Y2AgAuS4 (Pm)

Y2AgAuS4 was derived from YCuS2 (P2/m) by replacing Cu by Ag, then replacing 50% of the Ag by Au in an ordered pattern.

Our DFT code relaxed the cell in r2SCAN, with our DFT code's soft PAW datasets, plane waves to 500 eV, Gaussian smearing of 0.02 eV. That geometry also served for G0W0@HSE06 (VASP). A copy was also relaxed with PBEsol (our DFT code).

Computing times, on virtual CPUs of a shared Intel Xeon server
Method | k-points | One run
r2SCAN (our DFT code) | 4×6×4 | 2.5 min on 1 CPU
PBEsol (our DFT code) | 4×6×4 | 85 s on 1 CPU
r2SCAN+D3(BJ) (our DFT code) | 4×6×4 | 2.9 min on 2 CPUs
HSE06 (our DFT code) | 3×4×3 | 2.3 min on 1 CPU
HISS (our DFT code) | 3×4×3 | 2.2 min on 1 CPU
G0W0@HSE06 (VASP) | 2×4×2 | not given
evGW0@r2SCAN (VASP) | 2×4×2 | not given
One run is the wall time to compute the 8-atom cell from scratch, at fixed geometry with those k-points, plus any analysis of its bands, orbitals and charges, which differs between methods. Semilocal runs correct the energies, forces and stresses of HSE06 (our DFT code) and HISS (our DFT code) for a coarse k-mesh, and a single run's time leaves them out.

A machine-learned potential finds that this structure, once disturbed, distorts and gains at least 42 meV per atom. The G0W0@HSE06 gap is rough, as its basis and k-mesh aren't fully converged. The formation energy's elemental references include the S8 molecule.

Property | Method and value
Band gap (eV) | r2SCAN gives 1.70, G0W0@HSE06 gives 2.64, PBEsol gives 1.38
Formation energy (eV/atom) | r2SCAN gives −1.511, PBEsol gives −1.315
Volume per atom (Å³) | r2SCAN gives 23.51, PBEsol gives 22.54
Mean static permittivity | PBEsol gives 15.5

In r2SCAN the gap is direct; the valence edge is mainly S p and Au d. The self-consistent evGW0@r2SCAN in the program VASP gives a band gap of 2.52 eV. VdW-DF2 in the program VASP has no result, as its relaxation didn't settle in 14 steps. The machine-learned potential SevenNet-l3i5 has no result, as it relaxes the crystal to another structure.

At 0 K, r2SCAN finds a vibration that is very soft or unstable, though PBEsol finds no imaginary vibration at the zone centre.

The crystal is monoclinic (Pm). Its primitive cell in POSCAR format:
Y2AgAuS4
1.0
6.6166 0 -0.1866
0 4.0502 0
-0.2745 0 7.0259
S Au Ag Y
4 1 1 2
Direct
0.2124 0 0.6988
0.7846 0 0.3359
0.2212 0.5 0.1945
0.773 0.5 0.8324
0.4284 0 0.2473
0.5815 0 0.6608
0.9941 0 0.0087
0.0046 0.5 0.5217